Relaxed structures: In2AsSb

One point defect at a time was put into In2AsSb: Sb-on-As antisite; Sb-on-In antisite (next to 1 As and 3 Sb); In interstitial. The perfect cell has 36 atoms. Its lattice was held, and the atoms relaxed.

A neutral Sb-on-As antisite in In2AsSb (P3m1), 36-atom cell, relaxed in r2SCAN (VASP):
{"group": "R3m", "cell": {"a": 13.409, "c": 22.089}, "sites": [["As", "3a", 0, 0, 0.1766], ["As", "3a", 0, 0, 0.843], ["As", "18c", 0.0001, 0.3349, 0.5102], ["In", "3a", 0, 0, 0.0565], ["In", "3a", 0, 0, 0.3836], ["In", "3a", 0, 0, 0.7226], ["In", "9b", 0.217, 0.434, 0.2156], ["In", "9b", 0.2218, 0.1109, 0.8803], ["In", "9b", 0.2219, 0.4439, 0.8789], ["In", "18c", 0.001, 0.3333, 0.0571], ["Sb", "3a", 0, 0, 0.5101], ["Sb", "9b", 0.2212, 0.4424, 0.0071], ["Sb", "9b", 0.2213, 0.4427, 0.3437], ["Sb", "9b", 0.2221, 0.4442, 0.6757]]}

A neutral Sb-on-As antisite in In2AsSb (P3m1), 36-atom cell, relaxed in PBEsol (VASP):
{"group": "R3m", "cell": {"a": 13.349, "c": 21.973}, "sites": [["As", "3a", 0, 0, 0.5097], ["As", "3a", 0, 0, 0.8434], ["As", "18c", 0.0002, 0.3349, 0.177], ["In", "3a", 0, 0, 0.0501], ["In", "3a", 0, 0, 0.3892], ["In", "3a", 0, 0, 0.7231], ["In", "9b", 0.2171, 0.4342, 0.8823], ["In", "9b", 0.2218, 0.1109, 0.547], ["In", "9b", 0.2219, 0.4439, 0.5455], ["In", "18c", 0.0011, 0.3334, 0.7237], ["Sb", "3a", 0, 0, 0.1768], ["Sb", "9b", 0.2212, 0.4423, 0.6736], ["Sb", "9b", 0.2213, 0.4427, 0.0103], ["Sb", "9b", 0.2221, 0.4441, 0.3423]]}

A neutral Sb-on-In antisite (next to 1 As and 3 Sb) in In2AsSb (P3m1), 36-atom cell, spin-polarized, relaxed in r2SCAN (VASP):
{"group": "R3m", "cell": {"a": 13.409, "c": 22.089}, "sites": [["As", "3a", 0, 0, 0.1749], ["As", "3a", 0, 0, 0.5219], ["As", "3a", 0, 0, 0.844], ["As", "18c", 0.0015, 0.3348, 0.1769], ["In", "3a", 0, 0, 0.0548], ["In", "3a", 0, 0, 0.7237], ["In", "9b", 0.2212, 0.4424, 0.2158], ["In", "9b", 0.222, 0.444, 0.8755], ["In", "9b", 0.2221, 0.1111, 0.88], ["In", "18c", 0.001, 0.3343, 0.057], ["Sb", "3a", 0, 0, 0.3917], ["Sb", "9b", 0.2202, 0.4404, 0.0044], ["Sb", "9b", 0.2217, 0.4435, 0.6756], ["Sb", "9b", 0.2219, 0.4437, 0.3439]]}

A neutral Sb-on-In antisite (next to 1 As and 3 Sb) in In2AsSb (P3m1), 36-atom cell, spin-polarized, relaxed in PBEsol (VASP):
{"group": "R3m", "cell": {"a": 13.349, "c": 21.973}, "sites": [["As", "3a", 0, 0, 0.1863], ["As", "3a", 0, 0, 0.5107], ["As", "3a", 0, 0, 0.8425], ["As", "18c", 0.0005, 0.3325, 0.1773], ["In", "3a", 0, 0, 0.3903], ["In", "3a", 0, 0, 0.7222], ["In", "9b", 0.2211, 0.4422, 0.8815], ["In", "9b", 0.2217, 0.1108, 0.5469], ["In", "9b", 0.222, 0.4439, 0.5423], ["In", "18c", 0, 0.334, 0.7239], ["Sb", "3a", 0, 0, 0.0577], ["Sb", "9b", 0.2194, 0.4389, 0.6715], ["Sb", "9b", 0.222, 0.444, 0.3424], ["Sb", "9b", 0.2221, 0.4443, 0.0098]]}

A neutral In interstitial in In2AsSb (P3m1), 36-atom cell, relaxed in r2SCAN (VASP):
{"group": "R3m", "cell": {"a": 13.409, "c": 22.089}, "sites": [["As", "9b", 0.2117, 0.1059, 0.9516], ["As", "9b", 0.2208, 0.1104, 0.2905], ["As", "9b", 0.2215, 0.4431, 0.2897], ["In", "3a", 0, 0, 0.7188], ["In", "9b", 0.0963, 0.5482, 0.3192], ["In", "9b", 0.1101, 0.555, 0.6578], ["In", "9b", 0.1109, 0.2218, 0.3262], ["In", "9b", 0.2135, 0.1067, 0.1714], ["In", "9b", 0.2212, 0.1106, 0.8318], ["In", "9b", 0.2218, 0.4437, 0.1694], ["Sb", "9b", 0.1011, 0.5506, 0.4521], ["Sb", "9b", 0.1105, 0.221, 0.4548], ["Sb", "9b", 0.1105, 0.5552, 0.7866]]}

A neutral In interstitial in In2AsSb (P3m1), 36-atom cell, relaxed in PBEsol (VASP):
{"group": "R3m", "cell": {"a": 13.349, "c": 21.973}, "sites": [["As", "9b", 0.2114, 0.1057, 0.951], ["As", "9b", 0.2204, 0.1102, 0.2911], ["As", "9b", 0.2217, 0.4434, 0.2901], ["In", "3a", 0, 0, 0.7188], ["In", "9b", 0.0959, 0.548, 0.3191], ["In", "9b", 0.1101, 0.555, 0.6577], ["In", "9b", 0.1109, 0.5555, 0.9933], ["In", "9b", 0.2125, 0.1063, 0.1719], ["In", "9b", 0.2206, 0.1103, 0.8309], ["In", "9b", 0.2217, 0.4434, 0.1696], ["Sb", "9b", 0.0997, 0.5499, 0.4517], ["Sb", "9b", 0.1103, 0.5551, 0.7863], ["Sb", "9b", 0.1104, 0.2207, 0.455]]}
